Orthorhombic Fe2Au5Si from first principles

Fe2Au5Si was derived from Fe2Rh5Si (Pbam) by replacing Rh by Au.

Method
r2SCAN: meta-GGA DFT (our DFT code), gave the structure
HSE06: hybrid DFT (our DFT code), relaxed for itself
PBEsol: plane-wave DFT (our DFT code), relaxed for itself

Computing times, on virtual CPUs of a shared AMD EPYC server
Method | k-points | One run
r2SCAN (our DFT code) | 6×3×8 | 2 min on 2 CPUs
PBEsol (our DFT code) | 6×3×8 | 83 s on 2 CPUs
r2SCAN+rVV10 (our DFT code) | 6×3×8 | 1.7 min on 2 CPUs
HSE06 (our DFT code) | 6×3×8 | 2.3 min on 16 CPUs
PBEsol+DMFT (w2dynamics) | 8×6×4 | not given
One run is the wall time to compute the 16-atom cell from scratch, at fixed geometry with those k-points, plus any analysis of its bands, orbitals and charges, which differs between methods. DMFT's k-points and times are for primitive cells, which can have fewer atoms, and one run covers its bands and all the iterations of its loop.

r2SCAN tends to overstate a metal's moments. HSE06 tends to make a metal's bands too wide and its moments too large, so a GGA is often nearer to measurement. Bulk Fe2Au5Si was computed with parallel spins. At its relaxed geometry under PBEsol, the lower of two antiparallel starts ends about 20 meV per magnetic atom lower, so the moment, gap and stability given are not the ground state's.

Structure
The crystal is orthorhombic (Pbam). Its primitive cell in fractional coordinates:
a, b, c = 5.701, 10.756, 4.204 Å; α, β, γ = 90°, 90°, 90°
Si 0 0.5 0.5
Si 0.5 0 0.5
Fe 0.1859 0.1442 0
Fe 0.8141 0.8558 0
Fe 0.6859 0.3558 0
Fe 0.3141 0.6442 0
Au 0 0 0.5
Au 0.5 0.5 0.5
Au 0.2004 0.4009 0
Au 0.7996 0.5991 0
Au 0.7004 0.0991 0
Au 0.2996 0.9009 0
Au 0.0644 0.7295 0.5
Au 0.9356 0.2705 0.5
Au 0.5644 0.7705 0.5
Au 0.4356 0.2295 0.5

Stability
At 0 K, PBEsol finds a vibration that is very soft or unstable. In r2SCAN it is unstable against its elements.

Properties
Method | Formation energy (eV/atom) | Spin moment per atom (μB) | Volume per atom (Å³) | Bulk modulus (GPa)
r2SCAN | 0.156 | 0.81 | 16.11 | 137
HSE06 | 0.047 | 0.87 | 16.40 | n/a
PBEsol | 0.175 | 0.72 | 15.47 | 159

It has no band gap in r2SCAN. It has none in HSE06 either. PBEsol in the program VASP has no result, as its relaxation didn't settle in 14 steps. SOGGA in the program VASP has no result, as its relaxation didn't settle in 14 steps. Dynamical mean-field theory (PBEsol+DMFT in w2dynamics; U = 6.6 eV and J = 0.82 eV on Fe d) describes the paramagnet at 600 K. Such results depend on U and J. The paramagnet is a metal whose carriers scatter strongly off the large moments of Fe, so no mass enhancement is given. It has unscreened d moments of up to 2.8 μB.